Relaxed structures: Ga3As2Sb

In Ga3As2Sb, every Ga atom was replaced by Al or In. Each began in the structure of Ga3As2Sb, and the atoms and the lattice relaxed within its symmetry.

Ga3As2Sb (Cmc21), relaxed in r2SCAN:
{"group": "Cmc2_1", "cell": {"a": 4.109, "b": 21.319, "c": 6.765}, "sites": [["As", "4a", 0, 0.1157, 0.3728], ["As", "4a", 0, 0.2252, 0.8764], ["Ga", "4a", 0, 0.1179, 0.0092], ["Ga", "4a", 0, 0.2231, 0.5055], ["Ga", "4a", 0, 0.4381, 0.9854], ["Sb", "4a", 0, 0.4432, 0.3727]]}

Ga3As2Sb (Cmc21), relaxed in PBEsol:
{"group": "Cmc2_1", "cell": {"a": 4.102, "b": 21.269, "c": 6.747}, "sites": [["As", "4a", 0, 0.1157, 0.127], ["As", "4a", 0, 0.2253, 0.6236], ["Ga", "4a", 0, 0.118, 0.4909], ["Ga", "4a", 0, 0.2231, 0.9942], ["Ga", "4a", 0, 0.4381, 0.515], ["Sb", "4a", 0, 0.4433, 0.1272]]}

Al3As2Sb (Cmc21), relaxed in r2SCAN (doubtful: two programs disagree under PBEsol):
{"group": "Cmc2_1", "cell": {"a": 4.122, "b": 21.429, "c": 6.779}, "sites": [["Al", "4a", 0, 0.1185, 0.0099], ["Al", "4a", 0, 0.2233, 0.5057], ["Al", "4a", 0, 0.4374, 0.9838], ["As", "4a", 0, 0.1163, 0.3736], ["As", "4a", 0, 0.2255, 0.8762], ["Sb", "4a", 0, 0.4436, 0.3727]]}

Al3As2Sb (Cmc21), relaxed in PBEsol (doubtful: two programs disagree under PBEsol):
{"group": "Cmc2_1", "cell": {"a": 4.119, "b": 21.389, "c": 6.76}, "sites": [["Al", "4a", 0, 0.1185, 0.4904], ["Al", "4a", 0, 0.2234, 0.994], ["Al", "4a", 0, 0.4375, 0.5167], ["As", "4a", 0, 0.1163, 0.1261], ["As", "4a", 0, 0.2257, 0.6237], ["Sb", "4a", 0, 0.4436, 0.1272]]}

In3As2Sb (Cmc21), relaxed in r2SCAN:
{"group": "Cmc2_1", "cell": {"a": 4.418, "b": 22.94, "c": 7.258}, "sites": [["As", "4a", 0, 0.1156, 0.1269], ["As", "4a", 0, 0.2255, 0.6232], ["In", "4a", 0, 0.1177, 0.492], ["In", "4a", 0, 0.2231, 0.9936], ["In", "4a", 0, 0.4385, 0.5147], ["Sb", "4a", 0, 0.4435, 0.1275]]}

In3As2Sb (Cmc21), relaxed in PBEsol:
{"group": "Cmc2_1", "cell": {"a": 4.402, "b": 22.829, "c": 7.222}, "sites": [["As", "4a", 0, 0.1155, 0.1268], ["As", "4a", 0, 0.2256, 0.6231], ["In", "4a", 0, 0.1177, 0.4922], ["In", "4a", 0, 0.2231, 0.9934], ["In", "4a", 0, 0.4385, 0.5149], ["Sb", "4a", 0, 0.4435, 0.1275]]}

Al3As2Sb (Cmc21), held on the lattice of Ga3As2Sb, relaxed in r2SCAN:
{"group": "Cmc2_1", "cell": {"a": 4.109, "b": 21.319, "c": 6.765}, "sites": [["Al", "4a", 0, 0.1185, 0.4898], ["Al", "4a", 0, 0.2233, 0.994], ["Al", "4a", 0, 0.4374, 0.5162], ["As", "4a", 0, 0.1162, 0.1265], ["As", "4a", 0, 0.2256, 0.6239], ["Sb", "4a", 0, 0.4435, 0.1276]]}

Al3As2Sb (Cmc21), held on the lattice of Ga3As2Sb, relaxed in PBEsol:
{"group": "Cmc2_1", "cell": {"a": 4.102, "b": 21.269, "c": 6.747}, "sites": [["Al", "4a", 0, 0.1186, 0.4901], ["Al", "4a", 0, 0.2234, 0.9936], ["Al", "4a", 0, 0.4375, 0.5167], ["As", "4a", 0, 0.1163, 0.1262], ["As", "4a", 0, 0.2258, 0.6239], ["Sb", "4a", 0, 0.4436, 0.1275]]}
